Relaxed structures: LaTe3

Biaxial strain was applied to a sheet of LaTe3 in its plane. Positive strain is tensile. Only the atoms relaxed in the strained cells.

A sheet of LaTe3, -1% biaxial strain in its plane, relaxed in PBE (VASP):
8
Lattice="-4.384 0 0 0 -4.384 0 0 0 22.4459" pbc="T T F"
Te -3.288 -2.192 6.395
Te -1.096 0 6.395
La -3.288 0 9.039
Te -1.096 -2.192 10.005
Te -3.288 0 12.441
La -1.096 -2.192 13.407
Te -3.288 -2.192 16.051
Te -1.096 0 16.051

A sheet of LaTe3, -0.5% biaxial strain in its plane, relaxed in PBE (VASP):
8
Lattice="-4.4061 0 0 0 -4.4061 0 0 0 22.4459" pbc="T T F"
Te -3.305 -2.203 6.415
Te -1.102 0 6.415
La -3.305 0 9.051
Te -1.102 -2.203 10.004
Te -3.305 0 12.442
La -1.102 -2.203 13.395
Te -3.305 -2.203 16.031
Te -1.102 0 16.031

A sheet of LaTe3, +0.5% biaxial strain in its plane, relaxed in PBE (VASP):
8
Lattice="-4.4504 0 0 0 -4.4504 0 0 0 22.4459" pbc="T T F"
Te -3.338 -2.225 6.456
Te -1.113 0 6.456
La -3.338 0 9.074
Te -1.113 -2.225 10.002
Te -3.338 0 12.444
La -1.113 -2.225 13.372
Te -3.338 -2.225 15.99
Te -1.113 0 15.99

A sheet of LaTe3, +1% biaxial strain in its plane, relaxed in PBE (VASP):
8
Lattice="-4.4725 0 0 0 -4.4725 0 0 0 22.4459" pbc="T T F"
Te -3.354 -2.236 6.476
Te -1.118 0 6.476
La -3.354 0 9.086
Te -1.118 -2.236 10.001
Te -3.354 0 12.445
La -1.118 -2.236 13.36
Te -3.354 -2.236 15.97
Te -1.118 0 15.97
